Orthorhombic AgAu2Pb from first principles

AgAu2Pb was derived from Au3Sn (Cmcm) by replacing 33.3% of the Au by Ag in an ordered pattern, then replacing Sn by Pb.

Method
The geometry is from PBEsol (our DFT code, 420 eV cutoff) under symmetry constraints. Values from the hybrid HSE06 (our DFT code) and the hybrid HISS+SOC (our DFT code) follow a separate relaxation.

Computing times, on virtual CPUs of a shared AMD EPYC server
Method | k-points | One run
PBEsol (our DFT code) | 11×11×4 | 3.2 min on 1 CPU
r2SCAN (VASP) | 11×11×4 | not given
TM (VASP) | 11×11×4 | not given
HSE06 (our DFT code) | 9×9×3 | 82 s on 8 CPUs
HISS+SOC (our DFT code) | 9×9×3 | 6.8 min on 16 CPUs
One run is the wall time to compute the 8-atom cell from scratch, at fixed geometry with those k-points, plus any analysis of its bands, orbitals and charges, which differs between methods.

HSE06 tends to make a metal's bands too wide and its moments too large, so a GGA is often nearer to measurement. HISS+SOC tends to make a metal's bands too wide and its moments too large, so a GGA is often nearer to measurement. HISS is a doubly range-separated hybrid on PBE, with exact exchange only at middle range. The density of states is a broadened average over interpolated bands, and can be 20% or more from the value at the Fermi level itself.

Structure
The crystal is orthorhombic (Cmc21). Its primitive cell in extended XYZ format, in Å:
8
Lattice="1.6578 -5.4507 0 1.6578 5.4507 0 0 0 8.8521" pbc="T T T"
Pb 1.658 5.019 2.244
Pb 1.658 -5.019 6.67
Au 1.658 -2.993 2.202
Au 1.658 2.993 6.629
Au 1.658 1.468 0.148
Au 1.658 -1.468 4.574
Ag 1.658 -1.479 8.683
Ag 1.658 1.479 4.257

Properties
Formation energy (eV/atom): PBEsol gives 0.036, HSE06 gives 0.014
Volume per atom (Å³): PBEsol gives 20.00, HSE06 gives 21.01, HISS+SOC gives 20.56
Bulk modulus (GPa): PBEsol gives 89
Density of states at E_F (states/eV per atom): PBEsol gives 0.37, HSE06 gives 0.26, HISS+SOC gives 0.25
Shear modulus (GPa): PBEsol gives 14
Debye temperature from elasticity (K): PBEsol gives 121

It has no band gap in PBEsol. It has none in HSE06 or HISS+SOC either. With 15×15×5 k-points in place of 11×11×4, PBEsol gives a density of states at E_F of 0.32 states/eV per atom. The machine-learned potential SevenNet-0 has no result, as it relaxes the crystal to another structure.

Stability
At 0 K, PBEsol finds no imaginary vibration at the zone centre. In PBEsol it is unstable against its elements.